TiCoAs (Pnma)

The starting structure is that of TaNiAs (Pnma), with Ni replaced by Co, and Ta replaced by Ti.

VASP relaxed the atoms and the lattice in PBE, with PBE PAW potentials (Ti_pv, Co, As), a 520 eV cutoff, Gaussian smearing of 0.1 eV and 4×7×4 k-points along the computed cell's own vectors. The spins are collinear and spin–orbit coupling is left out, so no moment has an orbital part. An atom's moment is the part within a sphere round it, so the atoms' moments needn't add up to the cell's.

Computing times, on virtual CPUs of a shared server
Method | k-points | Work | Runs | Total CPU time
PBE (VASP) | 4×7×4 | 1 cell of 12 atoms, relaxed | 6 | 2.2 h
A total includes any relaxation, mostly from another method's geometry, and further runs for band edges, spin states, other properties or references, whose cells and meshes can differ.

The PBE formation energy is against the pure elements, each relaxed by the same method, and has no fitted corrections. In a test on known compounds, such values lay typically 0.05 eV per atom from measured enthalpies, and over 0.18 in one case of ten. It doesn't show whether the crystal is stable against other compounds.

The crystal is orthorhombic, Pnma (No. 62), with a = 6.228 Å, b = 3.708 Å, c = 7.061 Å. These and the sites are of the conventional cell, and the computed one has 12 atoms.

Element | Site | Position | Spin moment in PBE (μB)
Ti | 4c | 0.0252, 1/4, 0.6838 | 0.00
Co | 4c | 0.1379, 1/4, 0.0618 | 0.00
As | 4c | 0.2613, 1/4, 0.3794 | 0.00

Property | Method and value
Net spin moment of the 12-atom cell | PBE gives 0.00 μB
Formation energy | PBE gives −0.792 eV/atom
Volume | PBE gives 13.59 Å³ per atom

In PBE the state given has no atom with a moment of 0.1 μB or more, and no gap or one of under 0.1 eV. Its spins started with sizes of 2.5 μB on Co. The crystal was first relaxed from a start with parallel spins, and two other patterns of signs were then tried at that geometry. Both ended with much the same moments as the first. An order that wasn't tried may lie lower. The relaxation kept the symmetry of the atoms and their starting spins. Any distortions of under 0.02 Å were then averaged out.